Trigonal NiMgTi2O6 from first principles

This crystal was built from NiZnTi2O6 (R3; itself made from NiTiO3 by substitution) by replacing Zn by Mg.

The geometry is from PBEsol (VASP, 520 eV cutoff) under symmetry constraints. Values from the machine-learned potential CHGNet 0.3.0 follow a separate relaxation.

Computing times, on virtual CPUs of a shared server
Method | k-points | One run
PBEsol (VASP) | 6×6×6 | 2.8 min on 4 CPUs
CHGNet 0.3.0 | n/a | under 1 s on 1 CPU
One run is the wall time to compute the 10-atom cell from scratch, at fixed geometry with those k-points, plus any analysis of its bands, orbitals and charges, which differs between methods.

The spins were started parallel, and another order may lie lower.

The crystal is trigonal (R3). Its primitive cell in POSCAR format:
NiMgTi2O6
1.0
-1.4488 2.5093 -4.5834
2.8975 0 -4.5834
-1.4488 -2.5093 -4.5834
O Ti Ni Mg
6 2 1 1
Direct
0.7721 0.0456 0.4381
0.0456 0.4381 0.7721
0.4381 0.7721 0.0456
0.2357 0.9431 0.5602
0.9431 0.5602 0.2357
0.5602 0.2357 0.9431
0.8565 0.8565 0.8565
0.1443 0.1443 0.1443
0.6511 0.6511 0.6511
0.3534 0.3534 0.3534

Mg has 6 O at 2.03 to 2.14 Å; Ti has 6 O at 1.87 to 2.10 Å; Ni has 6 O at 2.03 to 2.06 Å.

Property | PBEsol | CHGNet 0.3.0
Band gap (eV) | 1.20 | n/a
Formation energy (eV/atom) | −2.625 | n/a
Spin moment per atom (μB) | 0.20 | n/a
Volume per atom (Å³) | 10.00 | 10.44
Bulk modulus (GPa) | n/a | 144

In PBEsol the valence edge is mainly Ni d and O p; the conduction edge is mainly Ni d and Ti d.

A sample of this composition has been made, with a cell that fits R-3 (Liferovich et al., 2005).

At 0 K, CHGNet 0.3.0 finds no imaginary vibration in a supercell of 80 atoms.